Relaxed structures: SnGe2Si13

In SnGe2Si13, every Ge atom was replaced by C or Pb. Each began in the structure of SnGe2Si13, and the atoms and the lattice relaxed within its symmetry.

SnGe2Si13 (P-42m), relaxed in SG4 (VASP):
{"group": "P-42m", "cell": {"a": 5.509, "c": 11.018}, "sites": [["Ge", "1a", 0, 0, 0], ["Ge", "1c", 0, 0, 0.5], ["Si", "1b", 0.5, 0.5, 0.5], ["Si", "4m", 0, 0.5, 0.2555], ["Si", "4n", 0.238, 0.238, 0.1356], ["Si", "4n", 0.2553, 0.2553, 0.6236], ["Sn", "1d", 0.5, 0.5, 0]]}

SnC2Si13 (P-42m), relaxed in PBEsol (VASP):
{"group": "P-42m", "cell": {"a": 5.244, "c": 10.383}, "sites": [["C", "1a", 0, 0, 0], ["C", "1c", 0, 0, 0.5], ["Si", "1b", 0.5, 0.5, 0.5], ["Si", "4m", 0, 0.5, 0.2533], ["Si", "4n", 0.2087, 0.2087, 0.1191], ["Si", "4n", 0.2267, 0.2267, 0.6101], ["Sn", "1d", 0.5, 0.5, 0]]}

SnPb2Si13 (P-42m), relaxed in PBEsol (VASP):
{"group": "P-42m", "cell": {"a": 5.658, "c": 11.39}, "sites": [["Pb", "1a", 0, 0, 0], ["Pb", "1c", 0, 0, 0.5], ["Si", "1b", 0.5, 0.5, 0.5], ["Si", "4m", 0, 0.5, 0.2565], ["Si", "4n", 0.2505, 0.2505, 0.1429], ["Si", "4n", 0.2676, 0.2676, 0.6292], ["Sn", "1d", 0.5, 0.5, 0]]}

SnPb2Si13 (P-42m), relaxed in SG4 (VASP):
{"group": "P-42m", "cell": {"a": 5.638, "c": 11.35}, "sites": [["Pb", "1a", 0, 0, 0], ["Pb", "1c", 0, 0, 0.5], ["Si", "1b", 0.5, 0.5, 0.5], ["Si", "4m", 0, 0.5, 0.2567], ["Si", "4n", 0.2505, 0.2505, 0.1434], ["Si", "4n", 0.2681, 0.2681, 0.6294], ["Sn", "1d", 0.5, 0.5, 0]]}

SnPb2Si13 (P-42m), held on the lattice of SnGe2Si13, relaxed in r2SCAN (VASP):
{"group": "P-42m", "cell": {"a": 5.534, "c": 11.071}, "sites": [["Pb", "1a", 0, 0, 0], ["Pb", "1c", 0, 0, 0.5], ["Si", "1b", 0.5, 0.5, 0.5], ["Si", "4m", 0, 0.5, 0.2566], ["Si", "4n", 0.2504, 0.2504, 0.1432], ["Si", "4n", 0.2678, 0.2678, 0.6294], ["Sn", "1d", 0.5, 0.5, 0]]}

SnPb2Si13 (P-42m), held on the lattice of SnGe2Si13, relaxed in PBEsol (VASP):
{"group": "P-42m", "cell": {"a": 5.528, "c": 11.055}, "sites": [["Pb", "1a", 0, 0, 0], ["Pb", "1c", 0, 0, 0.5], ["Si", "1b", 0.5, 0.5, 0.5], ["Si", "4m", 0, 0.5, 0.2566], ["Si", "4n", 0.2506, 0.2506, 0.1434], ["Si", "4n", 0.2682, 0.2682, 0.6297], ["Sn", "1d", 0.5, 0.5, 0]]}
